Relaxed structures: Zr2TiN3

In Zr2TiN3, one Zr atom in 10 was replaced by Hf or Bi. All runs used one cell of 30 atoms, in which the atoms and the lattice relaxed.

Hf substituting for Zr in Zr2TiN3 (I4/mmm), 1 in 10, relaxed in PBE (VASP):
{"group": "I4", "cell": {"a": 7.121, "c": 13.491}, "sites": [["Hf", "2a", 0, 0, 0.3606], ["N", "2a", 0, 0, 0.2019], ["N", "2a", 0, 0, 0.5332], ["N", "2a", 0, 0, 0.8645], ["N", "8c", 0.099, 0.704, 0.3643], ["N", "8c", 0.0999, 0.7, 0.0356], ["N", "8c", 0.0999, 0.7, 0.7002], ["Ti", "2a", 0, 0, 0.7], ["Ti", "8c", 0.1005, 0.6993, 0.1996], ["Zr", "2a", 0, 0, 0.04], ["Zr", "8c", 0.0987, 0.7004, 0.8608], ["Zr", "8c", 0.1, 0.6999, 0.5395]]}

Bi substituting for Zr in Zr2TiN3 (I4/mmm), 1 in 10, relaxed in PBE (VASP):
{"group": "I4", "cell": {"a": 7.2, "c": 13.617}, "sites": [["Bi", "2a", 0, 0, 0.3579], ["N", "2a", 0, 0, 0.1928], ["N", "2a", 0, 0, 0.5457], ["N", "2a", 0, 0, 0.8642], ["N", "8c", 0.1006, 0.6994, 0.0357], ["N", "8c", 0.101, 0.6857, 0.3639], ["N", "8c", 0.1031, 0.6997, 0.7009], ["Ti", "2a", 0, 0, 0.7036], ["Ti", "8c", 0.1148, 0.687, 0.1968], ["Zr", "2a", 0, 0, 0.0367], ["Zr", "8c", 0.1013, 0.6983, 0.5409], ["Zr", "8c", 0.1017, 0.7046, 0.8616]]}
